Relaxed structures: Hf2MnPd

In Hf2MnPd, every Mn atom was replaced by Cr, Cu or Ir. Each began in the structure of Hf2MnPd, and the atoms and the lattice relaxed within its symmetry.

Hf2MnPd (Fm-3m), relaxed in vdW-DF-cx (VASP):
{"group": "Fm-3m", "cell": {"a": 6.405}, "sites": [["Hf", "8c", 0.25, 0.25, 0.25], ["Mn", "4a", 0, 0, 0], ["Pd", "4b", 0, 0, 0.5]]}

Hf2MnPd (Fm-3m), relaxed in r2SCAN (our DFT code):
{"group": "Fm-3m", "cell": {"a": 6.452}, "sites": [["Hf", "8c", 0.25, 0.25, 0.25], ["Mn", "4a", 0, 0, 0], ["Pd", "4b", 0, 0, 0.5]]}

Hf2MnPd (Fm-3m), relaxed in HISS (our DFT code):
{"group": "Fm-3m", "cell": {"a": 6.491}, "sites": [["Hf", "8c", 0.25, 0.25, 0.25], ["Mn", "4a", 0, 0, 0], ["Pd", "4b", 0, 0, 0.5]]}

Hf2MnPd (Fm-3m), relaxed in HSE06 (our DFT code):
{"group": "Fm-3m", "cell": {"a": 6.474}, "sites": [["Hf", "8c", 0.25, 0.25, 0.25], ["Mn", "4a", 0, 0, 0], ["Pd", "4b", 0, 0, 0.5]]}

Hf2MnPd (Fm-3m), relaxed in LDA (SIESTA):
{"group": "Fm-3m", "cell": {"a": 6.332}, "sites": [["Hf", "8c", 0.25, 0.25, 0.25], ["Mn", "4a", 0, 0, 0], ["Pd", "4b", 0, 0, 0.5]]}

Hf2CrPd (Fm-3m), relaxed in vdW-DF-cx (VASP):
{"group": "Fm-3m", "cell": {"a": 6.43}, "sites": [["Cr", "4a", 0, 0, 0], ["Hf", "8c", 0.25, 0.25, 0.25], ["Pd", "4b", 0, 0, 0.5]]}

Hf2CrPd (Fm-3m), relaxed in HSE06 (our DFT code):
{"group": "Fm-3m", "cell": {"a": 6.502}, "sites": [["Cr", "4a", 0, 0, 0], ["Hf", "8c", 0.25, 0.25, 0.25], ["Pd", "4b", 0, 0, 0.5]]}

Hf2CuPd (Fm-3m), unstable to distortion according to a learned potential, relaxed in vdW-DF-cx (VASP):
{"group": "Fm-3m", "cell": {"a": 6.495}, "sites": [["Cu", "4a", 0, 0, 0], ["Hf", "8c", 0.25, 0.25, 0.25], ["Pd", "4b", 0, 0, 0.5]]}

Hf2CuPd (Fm-3m), unstable to distortion according to a learned potential, relaxed in r2SCAN (our DFT code):
{"group": "Fm-3m", "cell": {"a": 6.541}, "sites": [["Cu", "4a", 0, 0, 0], ["Hf", "8c", 0.25, 0.25, 0.25], ["Pd", "4b", 0, 0, 0.5]]}

Hf2CuPd (Fm-3m), unstable to distortion according to a learned potential, relaxed in HISS (our DFT code):
{"group": "Fm-3m", "cell": {"a": 6.574}, "sites": [["Cu", "4a", 0, 0, 0], ["Hf", "8c", 0.25, 0.25, 0.25], ["Pd", "4b", 0, 0, 0.5]]}

Hf2CuPd (Fm-3m), unstable to distortion according to a learned potential, relaxed in HSE06 (our DFT code):
{"group": "Fm-3m", "cell": {"a": 6.575}, "sites": [["Cu", "4a", 0, 0, 0], ["Hf", "8c", 0.25, 0.25, 0.25], ["Pd", "4b", 0, 0, 0.5]]}

Hf2CuPd (Fm-3m), unstable to distortion according to a learned potential, relaxed in LDA (SIESTA):
{"group": "Fm-3m", "cell": {"a": 6.404}, "sites": [["Cu", "4a", 0, 0, 0], ["Hf", "8c", 0.25, 0.25, 0.25], ["Pd", "4b", 0, 0, 0.5]]}

Hf2IrPd (I4/mmm), unstable to distortion according to a learned potential, relaxed in PBEsol (our DFT code):
{"group": "I4/mmm", "cell": {"a": 4.622, "c": 6.504}, "sites": [["Hf", "4d", 0, 0.5, 0.25], ["Ir", "2a", 0, 0, 0], ["Pd", "2b", 0, 0, 0.5]]}

Hf2IrPd (started in I4/mmm), unstable to distortion according to a learned potential, relaxed in vdW-DF-cx (VASP):
{"group": "Fm-3m", "cell": {"a": 6.527}, "sites": [["Hf", "8c", 0.25, 0.25, 0.25], ["Ir", "4a", 0, 0, 0], ["Pd", "4b", 0, 0, 0.5]]}

Hf2IrPd (started in I4/mmm), unstable to distortion according to a learned potential, relaxed in r2SCAN (our DFT code):
{"group": "Fm-3m", "cell": {"a": 6.568}, "sites": [["Hf", "8c", 0.25, 0.25, 0.25], ["Ir", "4a", 0, 0, 0], ["Pd", "4b", 0, 0, 0.5]]}

Hf2IrPd (I4/mmm), unstable to distortion according to a learned potential, relaxed in HSE06 (our DFT code):
{"group": "I4/mmm", "cell": {"a": 4.658, "c": 6.549}, "sites": [["Hf", "4d", 0, 0.5, 0.25], ["Ir", "2a", 0, 0, 0], ["Pd", "2b", 0, 0, 0.5]]}

Hf2IrPd (Fm-3m), held on the lattice of Hf2MnPd, relaxed in PBEsol (our DFT code):
{"group": "Fm-3m", "cell": {"a": 6.403}, "sites": [["Hf", "8c", 0.25, 0.25, 0.25], ["Ir", "4a", 0, 0, 0], ["Pd", "4b", 0, 0, 0.5]]}

Hf2IrPd (Fm-3m), held on the lattice of Hf2MnPd, relaxed in vdW-DF-cx (VASP):
{"group": "Fm-3m", "cell": {"a": 6.405}, "sites": [["Hf", "8c", 0.25, 0.25, 0.25], ["Ir", "4a", 0, 0, 0], ["Pd", "4b", 0, 0, 0.5]]}

Hf2IrPd (Fm-3m), held on the lattice of Hf2MnPd, relaxed in r2SCAN (our DFT code):
{"group": "Fm-3m", "cell": {"a": 6.452}, "sites": [["Hf", "8c", 0.25, 0.25, 0.25], ["Ir", "4a", 0, 0, 0], ["Pd", "4b", 0, 0, 0.5]]}

Hf2IrPd (Fm-3m), held on the lattice of Hf2MnPd, relaxed in HSE06 (our DFT code):
{"group": "Fm-3m", "cell": {"a": 6.474}, "sites": [["Hf", "8c", 0.25, 0.25, 0.25], ["Ir", "4a", 0, 0, 0], ["Pd", "4b", 0, 0, 0.5]]}
